Crystal record: ScPtCuZn (F-43m)

This crystal was modelled from ScPtPdZn (I-4m2) by replacing Pd by Cu.

Our DFT code relaxed the cell in r2SCAN, with our DFT code's soft PAW datasets, plane waves to 500 eV, Gaussian smearing of 0.1 eV. A copy was also relaxed with the hybrid HSE06 (our DFT code) and PBEsol (our DFT code).

Computing times, on virtual CPUs of a shared AMD EPYC server
Method | k-points | One run
r2SCAN (our DFT code) | 12×12×12 | 75 s on 1 CPU
r2SCAN (GPAW) | 12×12×12 | not given
PBEsol (our DFT code) | 12×12×12 | 47 s on 1 CPU
r2SCAN (our DFT code, second run) | 12×12×12 | 52 s on 1 CPU
SCAN+rVV10 (VASP) | 12×12×12 | not given
HSE06 (our DFT code) | 10×10×10 | 69 s on 6 CPUs
RPA@r2SCAN (VASP) | n/a | not given
One run is the wall time to compute the 4-atom cell from scratch, at fixed geometry with those k-points, plus any analysis of its bands, orbitals and charges, which differs between methods. The RPA's time for a cell covers about twenty starts of its program, on the primitive cell and several k-meshes, which count as one run.

The cell's proportions changed by 27% as it relaxed. A machine-learned potential finds that this structure, once disturbed, distorts and gains at least 15 meV per atom. HSE06 tends to make a metal's bands too wide and its moments too large, so a GGA is often nearer to measurement. The density of states is a broadened average over interpolated bands, and can be 20% or more from the value at the Fermi level itself.

data_ScPtCuZn
_symmetry_space_group_name_H-M 'F-43m'
_symmetry_Int_Tables_number 216
_cell_length_a 6.252
_cell_length_b 6.252
_cell_length_c 6.252
_cell_angle_alpha 90
_cell_angle_beta 90
_cell_angle_gamma 90
loop_
_atom_site_label
_atom_site_fract_x
_atom_site_fract_y
_atom_site_fract_z
Sc1 0 0 0
Zn1 0 0 0.5
Cu1 0.25 0.25 0.75
Pt1 0.25 0.25 0.25

At 0 K, r2SCAN finds no imaginary vibration at the zone centre, though the machine-learned potential MACE-MPA-0 finds it unstable, with imaginary vibration in a supercell of 32 atoms (down to 35i cm⁻¹). The RPA's numerical error is about 5 meV per atom in a crystal with a clear gap and 15 in one without, or at times three times that, so it doesn't resolve smaller differences. In RPA@r2SCAN (VASP), at the r2SCAN geometry, this crystal's formation energy from the elements is −0.651 eV/atom.

Property | r2SCAN | HSE06 | PBEsol
Formation energy (eV/atom) | −0.668 | −0.719 | −0.615
Volume per atom (Å³) | 15.27 | 15.59 | 14.99
Bulk modulus (GPa) | n/a | n/a | 140
Density of states at E_F (states/eV per atom) | 0.47 | 0.41 | 0.50
Shear modulus (GPa) | n/a | n/a | 28
Highest phonon at Γ (cm⁻¹) | 255 | 251 | 256

It has no band gap in r2SCAN. It has none in HSE06 either.